Rh4AlGaSi4 (C2/m)

Rh4AlGaSi4 was derived from Co2AlSi2 (P-3m1) by replacing Co by Ni, then replacing Ni by Rh, then replacing 50% of the Al by Ga in an ordered pattern.

How was it computed?
Our DFT code relaxed the cell in r2SCAN, with our DFT code's soft PAW datasets, plane waves to 500 eV, Gaussian smearing of 0.1 eV. A copy was also relaxed with the hybrid HSE06 (our DFT code) and PBEsol (our DFT code).

Computing times, on virtual CPUs of a shared AMD EPYC server
Method | k-points | One run
r2SCAN (our DFT code) | 9×9×9 | 3.2 min on 1 CPU
PBEsol (our DFT code) | 9×9×9 | 1.7 min on 1 CPU
MGGAC (VASP) | 9×9×9 | not given
r2SCAN+rVV10 (VASP) | 9×9×9 | not given
HSE06 (our DFT code) | 9×9×9 | 88 s on 16 CPUs
One run is the wall time to compute the 10-atom cell from scratch, at fixed geometry with those k-points, plus any analysis of its bands, orbitals and charges, which differs between methods.

HSE06 tends to make a metal's bands too wide and its moments too large, so a GGA is often nearer to measurement. The density of states is a broadened average over interpolated bands, and can be 20% or more from the value at the Fermi level itself. The k-mesh alone can make changes of about 3% in the density of states, so its trend here is hardly resolved.

Where are the atoms?
The crystal is monoclinic, C2/m (No. 12), with a = 12.149 Å, b = 4.120 Å, c = 7.138 Å, β = 125.9°. Its sites are Ga 2a (0, 0, 0); Al 2d (0, 1/2, 1/2); Si 4i (0.3252, 0, 0.656), 4i (0.8255, 0, 0.162); Rh 4i (0.0850, 0, 0.419), 4i (0.4150, 0, 0.083).

What does the calculation predict?
Formation energy (eV/atom): r2SCAN gives −0.657, HSE06 gives −0.806, PBEsol gives −0.685
Volume per atom (Å³): r2SCAN gives 14.47, HSE06 gives 14.36, PBEsol gives 14.41
Bulk modulus (GPa): PBEsol gives 184
Density of states within 0.4 eV of E_F (states/eV per atom): r2SCAN gives 0.24, HSE06 gives 0.20, PBEsol gives 0.24
Shear modulus (GPa): PBEsol gives 61
Debye temperature from elasticity (K): PBEsol gives 403

It has no band gap in r2SCAN. It has none in HSE06 either.

What is known of its stability?
At 0 K, r2SCAN finds no imaginary vibration at the zone centre.